Crystal record: WTi5C4Si2 (P3m1)

This crystal was modelled from TaTi5C4Si2 (P3m1; itself made from Ti3C2Si by substitution) by replacing Ta by W.

r2SCAN: meta-GGA DFT (our DFT code), gave the structure
PBEsol: plane-wave DFT (our DFT code), relaxed for itself

Computing times, on virtual CPUs of a shared Intel Xeon server
Method | k-points | One run
r2SCAN (our DFT code) | 13×13×2 | 2.5 min on 1 CPU
PBEsol (our DFT code) | 13×13×2 | 89 s on 1 CPU
SCAN (GPAW) | 13×13×2 | not given
HSE06 (our DFT code) | 12×12×2 | 5.1 min on 6 CPUs
One run is the wall time to compute the 12-atom cell from scratch, at fixed geometry with those k-points, plus any analysis of its bands, orbitals and charges, which differs between methods.

The formation energy's elemental references include diamond-cubic C. The resistivity is only the part that phonons cause in a perfect, ordered crystal, by the Boltzmann equation with harmonic phonons and no thermal expansion. In tests, half of 74 compounds measured 1.1 to 2 times r2SCAN's value, or 1.2 to 2.1 times PBEsol's, in part from their defects. A quarter measured more, carbides often several times as much, and a few about a third less than was computed. Spin-orbit coupling is left out, and can matter with W: in tests with Ta, W, Re, Ir and Pt, leaving it out put the resistivity 4 to 36% low. The mean over directions is the inverse of the mean conductivity, and is near a polycrystal's value.

Method | Formation energy (eV/atom) | Volume per atom (Å³) | Resistivity from phonons at 300 K (mean over directions), in μΩ cm | Bulk modulus (GPa)
r2SCAN | −0.838 | 11.93 | 26.9 | n/a
PBEsol | −0.813 | 11.69 | 22.2 | 213

It has no band gap in r2SCAN, and the states at the Fermi level are mainly Ti d. It has none in HSE06 either.

At 0 K, r2SCAN finds no imaginary vibration in a supercell of 600 atoms.

data_WTi5C4Si2
_symmetry_space_group_name_H-M 'P3m1'
_symmetry_Int_Tables_number 156
_cell_length_a 3.072
_cell_length_b 3.072
_cell_length_c 17.511
_cell_angle_alpha 90
_cell_angle_beta 90
_cell_angle_gamma 120
loop_
_atom_site_label
_atom_site_fract_x
_atom_site_fract_y
_atom_site_fract_z
C1 0.3333 0.6667 0.4286
C2 0.6667 0.3333 0.9254
C3 0.3333 0.6667 0.0714
C4 0.6667 0.3333 0.5739
Si1 0 0 0.7482
Si2 0 0 0.2501
Ti1 0.6667 0.3333 0.3655
Ti2 0.3333 0.6667 0.8614
Ti3 0.6667 0.3333 0.1346
Ti4 0 0 0.5029
Ti5 0 0 0.9979
W1 0.3333 0.6667 0.6401